Relaxed structures: ZrVN2

Films of ZrVN2 with (10-10) faces were cut to different thicknesses. Each has the bulk's composition, and bare surfaces. Indices refer to the conventional cell of the ordered crystal (R-3m). On the cubic axes of the simpler crystal in which Zr and V aren't told apart, (10-10) is of the type {211}. The in-plane lattice was held at the bulk's, and all atoms relaxed.

The (10-10) surface of ZrVN2 (R-3m), 3.6 Å film, relaxed in r2SCAN (VASP):
16
Lattice="3.12 0 0 0 14.7656 0 0 0 15.6757" pbc="T T F"
N 1.56 13.555 6.048
N 0 1.685 6.528
Zr 1.56 3.193 6.768
V 1.56 0.339 6.881
V 1.56 9.584 7.048
Zr 0 12.641 7.222
N 1.56 5.185 7.505
N 0 8.408 7.58
N 1.56 11.279 8.096
N 0 14.502 8.17
Zr 1.56 7.046 8.454
V 0 10.104 8.628
V 0 4.583 8.794
Zr 0 1.729 8.908
N 1.56 3.237 9.147
N 0 6.133 9.627

The (10-10) surface of ZrVN2 (R-3m), 3.6 Å film, relaxed in PBEsol (VASP):
16
Lattice="3.0892 0 0 0 14.689 0 0 0 15.6757" pbc="T T F"
N 1.545 13.456 6.094
N 0 1.651 6.573
Zr 1.545 3.16 6.763
V 1.545 0.304 6.927
V 1.545 9.563 7.022
Zr 0 12.542 7.282
N 1.545 5.168 7.459
N 0 8.405 7.505
N 1.545 11.18 8.171
N 0 14.418 8.217
Zr 1.545 7.043 8.394
V 0 4.592 8.749
V 0 10.023 8.654
Zr 0 1.736 8.913
N 1.545 3.246 9.103
N 0 6.13 9.582

The (10-10) surface of ZrVN2 (R-3m), 4.5 Å film, relaxed in r2SCAN (VASP):
20
Lattice="3.12 0 0 0 14.7656 0 0 0 16.5676" pbc="T T F"
V 1.56 9.6 6.461
N 1.56 13.98 6.513
Zr 0 12.672 6.747
N 1.56 5.208 6.945
N 0 8.571 7.011
Zr 1.56 2.803 7.082
N 1.56 11.11 7.52
N 0 1.412 7.785
V 0 4.943 7.92
V 1.56 0 8.284
Zr 1.56 7.383 8.284
V 0 9.822 8.648
N 0 13.354 8.783
N 1.56 3.656 9.047
Zr 1.56 11.963 9.486
N 0 6.195 9.556
N 1.56 9.558 9.623
Zr 0 2.094 9.82
N 1.56 0.785 10.054
V 1.56 5.166 10.107

The (10-10) surface of ZrVN2 (R-3m), 4.5 Å film, relaxed in PBEsol (VASP):
20
Lattice="3.0892 0 0 0 14.689 0 0 0 16.5676" pbc="T T F"
V 1.545 9.531 6.443
N 1.545 13.912 6.521
Zr 0 12.591 6.775
N 1.545 5.158 6.971
N 0 8.502 7.019
Zr 1.545 2.791 7.093
N 1.545 11.039 7.522
N 0 1.399 7.775
V 0 4.904 7.974
V 1.545 0 8.284
Zr 1.545 7.345 8.284
V 0 9.785 8.594
N 0 13.29 8.793
N 1.545 3.65 9.046
N 0 6.187 9.549
Zr 1.545 11.898 9.475
N 1.545 9.531 9.596
Zr 0 2.098 9.793
N 1.545 0.777 10.046
V 1.545 5.158 10.124

The (10-10) surface of ZrVN2 (R-3m), 5.4 Å film, relaxed in r2SCAN (VASP):
24
Lattice="3.12 0 0 0 14.7656 0 0 0 17.4595" pbc="T T F"
V 1.56 10.015 6.425
N 0 8.667 6.523
N 1.56 5.08 6.578
N 1.56 14.329 7.094
Zr 1.56 1.903 7.328
Zr 1.56 7.253 7.282
Zr 0 12.968 7.395
V 0 4.676 7.513
N 1.56 11.281 7.915
V 0 9.901 8.235
N 0 1.269 8.52
N 0 6.231 8.701
N 1.56 3.612 8.759
N 1.56 8.575 8.94
V 1.56 14.709 9.224
N 0 13.329 9.545
V 1.56 5.167 9.947
Zr 0 7.941 10.131
Zr 1.56 11.641 10.065
Zr 0 2.591 10.178
N 0 10.28 10.366
N 1.56 1.177 10.937
N 0 4.764 10.882
V 0 14.594 11.034

The (10-10) surface of ZrVN2 (R-3m), 5.4 Å film, relaxed in PBEsol (VASP):
24
Lattice="3.0892 0 0 0 14.689 0 0 0 17.4595" pbc="T T F"
V 1.545 9.95 6.448
N 1.545 5.059 6.591
N 0 8.651 6.555
N 1.545 14.258 7.093
Zr 1.545 1.913 7.313
Zr 1.545 7.22 7.319
Zr 0 12.88 7.411
V 0 4.668 7.537
N 1.545 11.204 7.916
V 0 9.853 8.291
N 0 1.246 8.481
N 1.545 3.588 8.737
N 0 6.204 8.722
N 1.545 8.546 8.978
V 1.545 14.629 9.169
N 0 13.278 9.544
V 1.545 5.125 9.923
Zr 1.545 11.602 10.049
Zr 0 2.572 10.14
Zr 0 7.88 10.146
N 0 10.224 10.367
N 1.545 1.141 10.904
N 0 4.734 10.869
V 0 14.531 11.012
